Relaxed structures: Ge2Bi2Te5

The amount of Mg in Ge2Bi2Te5 was varied, by putting it in place of one Bi atom (site 1 of 2) in cells of 36 and 18 atoms. In each cell the atoms and the lattice relaxed.

Mg substituting for Bi (site 1 of 2) in Ge2Bi2Te5 (R3m), 12.5% Mg, relaxed in r2SCAN+rVV10 (our DFT code):
{"group": "R3m", "cell": {"a": 8.482, "c": 53.885}, "sites": [["Bi", "3a", 0, 0, 0.4091], ["Bi", "9b", 0.1677, 0.3354, 0.3325], ["Bi", "9b", 0.168, 0.3361, 0.7432], ["Ge", "3a", 0, 0, 0.1946], ["Ge", "3a", 0, 0, 0.596], ["Ge", "9b", 0.0002, 0.5001, 0.1944], ["Ge", "9b", 0.0011, 0.5006, 0.5942], ["Mg", "3a", 0, 0, 0.0022], ["Te", "3a", 0, 0, 0.1102], ["Te", "3a", 0, 0, 0.2988], ["Te", "3a", 0, 0, 0.5019], ["Te", "3a", 0, 0, 0.7044], ["Te", "3a", 0, 0, 0.9011], ["Te", "9b", 0.0032, 0.5016, 0.1092], ["Te", "9b", 0.0109, 0.5055, 0.703], ["Te", "9b", 0.1668, 0.3336, 0.8353], ["Te", "9b", 0.1679, 0.3357, 0.2351], ["Te", "9b", 0.1751, 0.3502, 0.6345]]}

Mg substituting for Bi (site 1 of 2) in Ge2Bi2Te5 (R3m), 12.5% Mg, relaxed in rVV10 (our DFT code):
{"group": "R3m", "cell": {"a": 8.668, "c": 54.587}, "sites": [["Bi", "3a", 0, 0, 0.5905], ["Bi", "9b", 0.0018, 0.5009, 0], ["Bi", "9b", 0.0024, 0.5012, 0.5892], ["Ge", "3a", 0, 0, 0.4041], ["Ge", "3a", 0, 0, 0.807], ["Ge", "9b", 0.1669, 0.3338, 0.1405], ["Ge", "9b", 0.1674, 0.3348, 0.7394], ["Mg", "3a", 0, 0, 0.9975], ["Te", "3a", 0, 0, 0.0994], ["Te", "3a", 0, 0, 0.2949], ["Te", "3a", 0, 0, 0.4999], ["Te", "3a", 0, 0, 0.7002], ["Te", "3a", 0, 0, 0.8889], ["Te", "9b", 0.0004, 0.5002, 0.4998], ["Te", "9b", 0.0029, 0.5014, 0.0986], ["Te", "9b", 0.0177, 0.5088, 0.6978], ["Te", "9b", 0.1687, 0.3374, 0.2234], ["Te", "9b", 0.1729, 0.3457, 0.6297]]}

Mg substituting for Bi (site 1 of 2) in Ge2Bi2Te5 (R3m), 12.5% Mg, relaxed in LDA (CP2K):
{"group": "R3m", "cell": {"a": 8.406, "c": 52.57}, "sites": [["Bi", "3a", 0, 0, 0.5903], ["Bi", "9b", 0.0015, 0.5007, 0.0008], ["Bi", "9b", 0.0025, 0.5012, 0.5891], ["Ge", "3a", 0, 0, 0.4036], ["Ge", "3a", 0, 0, 0.8049], ["Ge", "9b", 0.1668, 0.3336, 0.1387], ["Ge", "9b", 0.1672, 0.3343, 0.7394], ["Mg", "3a", 0, 0, 0.9986], ["Te", "3a", 0, 0, 0.1], ["Te", "3a", 0, 0, 0.2953], ["Te", "3a", 0, 0, 0.4987], ["Te", "3a", 0, 0, 0.7023], ["Te", "3a", 0, 0, 0.8879], ["Te", "9b", 0.0006, 0.5003, 0.4986], ["Te", "9b", 0.0029, 0.5015, 0.0992], ["Te", "9b", 0.0144, 0.5072, 0.7003], ["Te", "9b", 0.1686, 0.3372, 0.2224], ["Te", "9b", 0.1718, 0.3436, 0.6301]]}

Mg substituting for Bi (site 1 of 2) in Ge2Bi2Te5 (R3m), 25% Mg, relaxed in r2SCAN+rVV10 (our DFT code):
18
Lattice="2.1101 3.6547 0 -2.1101 3.6547 0 2.1101 -1.2182 35.4778" pbc="T T T"
Te 0 4.873 1.799
Ge 0 2.436 3.951
Te 2.11 3.655 5.361
Ge 0 4.873 7.575
Te 0 2.436 8.964
Te 0 4.873 12.189
Bi 0 2.436 13.974
Te 2.11 3.655 16.129
Mg 2.11 1.218 17.794
Te 0 2.436 19.451
Ge 2.11 3.655 21.312
Te 2.11 1.218 22.817
Ge 0 2.436 24.866
Te 2.11 3.655 26.293
Te 0 2.436 29.388
Bi 2.11 3.655 31.177
Te 2.11 1.218 33.361
Bi 0 2.436 35.43

Mg substituting for Bi (site 1 of 2) in Ge2Bi2Te5 (R3m), 25% Mg, relaxed in rVV10 (our DFT code):
18
Lattice="2.1559 3.7341 0 -2.1559 3.7341 0 2.1559 -1.2447 35.9407" pbc="T T T"
Te 0 4.979 1.785
Ge 0 2.489 4.02
Te 2.156 3.734 5.463
Ge 0 4.979 7.784
Te 0 2.489 9.202
Te 0 4.979 12.301
Bi 0 2.489 14.12
Te 2.156 3.734 16.288
Mg 2.156 1.245 18.002
Te 0 2.489 19.597
Ge 2.156 3.734 21.573
Te 2.156 1.245 23.108
Ge 0 2.489 25.28
Te 2.156 3.734 26.744
Te 0 2.489 29.727
Bi 2.156 3.734 31.543
Te 2.156 1.245 33.772
Bi 0 2.489 35.851

Mg substituting for Bi (site 1 of 2) in Ge2Bi2Te5 (R3m), 25% Mg, relaxed in LDA (CP2K):
18
Lattice="2.0937 3.6264 0 -2.0937 3.6264 0 2.0937 -1.2088 34.6185" pbc="T T T"
Te 0 4.835 1.839
Ge 0 2.418 3.85
Te 2.094 3.626 5.278
Ge 0 4.835 7.366
Te 0 2.418 8.764
Te 0 4.835 11.778
Bi 0 2.418 13.563
Te 2.094 3.626 15.686
Mg 2.094 1.209 17.351
Te 0 2.418 19.011
Ge 2.094 3.626 20.819
Te 2.094 1.209 22.337
Ge 0 2.418 24.282
Te 2.094 3.626 25.726
Te 0 2.418 28.595
Bi 2.094 3.626 30.394
Te 2.094 1.209 32.562
Bi 0 2.418 34.592
